Computed properties of Sr2AlInSn2 (P63mc)

This crystal was modelled from SrGaSn (P63/mmc) by replacing Ga by In, then replacing 50% of the In by Al in an ordered pattern.

How was it computed?
r2SCAN: meta-GGA DFT (VASP), gave the structure
PBEsol: plane-wave DFT (VASP), relaxed for itself
PET-MAD-S 1.6: machine-learned potential, relaxed for itself

Computing times, on virtual CPUs of a shared Intel Xeon server
Method | k-points | One run
r2SCAN (VASP) | 8×8×2 | not given
r2SCAN (GPAW) | 8×8×2 | 15 min on 8 CPUs
PBEsol (VASP) | 8×8×2 | not given
LAK (VASP) | 8×8×2 | not given
HSE06 (VASP) | 5×5×1 | not given
PET-MAD-S 1.6 | n/a | under 1 s on 1 CPU
One run is the wall time to compute the 12-atom cell from scratch, at fixed geometry with those k-points, plus any analysis of its bands, orbitals and charges, which differs between methods.

Where are the atoms?
The crystal is hexagonal, P63mc (No. 186), with a = 4.717 Å, c = 18.825 Å. Its sites are Al 2b (1/3, 2/3, 0.3448); In 2b (1/3, 2/3, 0.1603); Sr 2a (0, 0, 0.4990), 2a (0, 0, 0.2522); Sn 2b (2/3, 1/3, 0.1104), 2b (2/3, 1/3, 0.3833).

What does the calculation predict?
Formation energy (eV/atom): r2SCAN gives −0.574, PBEsol gives −0.509, PET-MAD-S 1.6 gives −0.570
Volume per atom (Å³): r2SCAN gives 30.22, PBEsol gives 29.04, PET-MAD-S 1.6 gives 30.29
Bulk modulus (GPa): PET-MAD-S 1.6 gives 38

It has no band gap in r2SCAN.

What is known of its stability?
At 0 K, PET-MAD-S 1.6 finds no imaginary vibration in a supercell of 48 atoms. Its r2SCAN energy of mixing from SrInSn and SrAlSn in the P63/mmc structure is +9 meV/atom.